Relaxed structures: Fe5Pt2PdNi2

Films of Fe5Pt2PdNi2 with (110) faces were cut to different thicknesses. Each has the bulk's composition, and bare surfaces. Indices refer to the conventional cell of the ordered crystal (P4/mmm). The in-plane lattice was held at the bulk's, and all atoms relaxed.

The (110) surface of Fe5Pt2PdNi2 (P4/mmm), 3.7 Å film, spin-polarized, relaxed in PBEsol:
20
Lattice="17.9864 0 0 0 3.712 0 0 0 14.8548" pbc="T T F"
Pt 1.852 0 6.472
Pd 8.993 0 6.478
Pt 16.135 0 6.472
Ni 5.397 0 6.632
Ni 12.589 0 6.632
Fe 0 1.856 6.563
Fe 3.714 1.856 6.582
Fe 7.076 1.856 6.613
Fe 10.91 1.856 6.613
Fe 14.273 1.856 6.582
Fe 7.076 0 8.242
Fe 10.91 0 8.242
Ni 5.397 1.856 8.223
Ni 12.589 1.856 8.223
Fe 0 0 8.291
Fe 3.714 0 8.273
Fe 14.273 0 8.273
Pt 1.852 1.856 8.382
Pd 8.993 1.856 8.377
Pt 16.135 1.856 8.382

The (110) surface of Fe5Pt2PdNi2 (P4/mmm), 5.6 Å film, spin-polarized, relaxed in PBEsol:
30
Lattice="17.9864 0 0 0 3.712 0 0 0 16.7096" pbc="T T F"
Pt 1.866 0 6.439
Pd 8.993 0 6.425
Pt 16.121 0 6.439
Fe 0 1.856 6.489
Fe 3.767 1.856 6.558
Fe 7.016 1.856 6.633
Fe 10.97 1.856 6.633
Fe 14.219 1.856 6.558
Ni 5.414 0 6.721
Ni 12.573 0 6.721
Fe 0 0 8.355
Fe 3.687 0 8.355
Fe 7.153 0 8.355
Fe 10.833 0 8.355
Fe 14.299 0 8.355
Pt 1.849 1.856 8.355
Ni 5.39 1.856 8.355
Pd 8.993 1.856 8.355
Ni 12.596 1.856 8.355
Pt 16.137 1.856 8.355
Ni 5.414 0 9.989
Ni 12.573 0 9.989
Fe 7.016 1.856 10.076
Fe 10.97 1.856 10.076
Fe 0 1.856 10.221
Fe 3.767 1.856 10.152
Fe 14.219 1.856 10.152
Pt 1.866 0 10.271
Pd 8.993 0 10.284
Pt 16.121 0 10.271

The (110) surface of Fe5Pt2PdNi2 (P4/mmm), 7.4 Å film, spin-polarized, relaxed in PBEsol:
40
Lattice="17.9864 0 0 0 3.712 0 0 0 18.5644" pbc="T T F"
Pt 1.92 0 6.428
Pd 8.993 0 6.401
Pt 16.067 0 6.428
Fe 0 1.856 6.463
Fe 3.829 1.856 6.619
Fe 6.991 1.856 6.639
Fe 10.996 1.856 6.639
Fe 14.157 1.856 6.619
Ni 5.427 0 6.758
Ni 12.559 0 6.758
Fe 0 0 8.253
Pt 1.836 1.856 8.318
Pd 8.993 1.856 8.288
Pt 16.151 1.856 8.318
Fe 3.714 0 8.381
Fe 7.157 0 8.364
Fe 10.829 0 8.364
Fe 14.272 0 8.381
Ni 5.439 1.856 8.444
Ni 12.548 1.856 8.444
Ni 5.439 0 10.12
Ni 12.548 0 10.12
Pt 1.836 0 10.246
Pt 16.151 0 10.246
Fe 3.714 1.856 10.183
Fe 7.157 1.856 10.2
Fe 10.829 1.856 10.2
Fe 14.272 1.856 10.183
Pd 8.993 0 10.276
Fe 0 1.856 10.312
Ni 5.427 1.856 11.806
Ni 12.559 1.856 11.806
Fe 3.829 0 11.945
Fe 6.991 0 11.925
Fe 10.996 0 11.925
Fe 14.157 0 11.945
Fe 0 0 12.102
Pt 1.92 1.856 12.136
Pt 16.067 1.856 12.136
Pd 8.993 1.856 12.164
